Relaxed structures: BaSrO2

Hydrostatic pressure was applied to BaSrO2. The atoms and the lattice relaxed at each pressure.

BaSrO2 (P4/mmm), relaxed in PBEsol (VASP):
{"group": "P4/mmm", "cell": {"a": 3.79, "c": 5.354}, "sites": [["Ba", "1b", 0, 0, 0.5], ["O", "1a", 0, 0, 0], ["O", "1d", 0.5, 0.5, 0.5], ["Sr", "1c", 0.5, 0.5, 0]]}

BaSrO2 (P4/mmm), at 3 GPa, relaxed in PBEsol (VASP):
{"group": "P4/mmm", "cell": {"a": 3.748, "c": 5.295}, "sites": [["Ba", "1b", 0, 0, 0.5], ["O", "1a", 0, 0, 0], ["O", "1d", 0.5, 0.5, 0.5], ["Sr", "1c", 0.5, 0.5, 0]]}

BaSrO2 (P4/mmm), at 6 GPa, relaxed in PBEsol (VASP):
{"group": "P4/mmm", "cell": {"a": 3.712, "c": 5.245}, "sites": [["Ba", "1b", 0, 0, 0.5], ["O", "1a", 0, 0, 0], ["O", "1d", 0.5, 0.5, 0.5], ["Sr", "1c", 0.5, 0.5, 0]]}

BaSrO2 (P4/mmm), at 12 GPa, relaxed in PBEsol (VASP):
{"group": "P4/mmm", "cell": {"a": 3.652, "c": 5.16}, "sites": [["Ba", "1b", 0, 0, 0.5], ["O", "1a", 0, 0, 0], ["O", "1d", 0.5, 0.5, 0.5], ["Sr", "1c", 0.5, 0.5, 0]]}
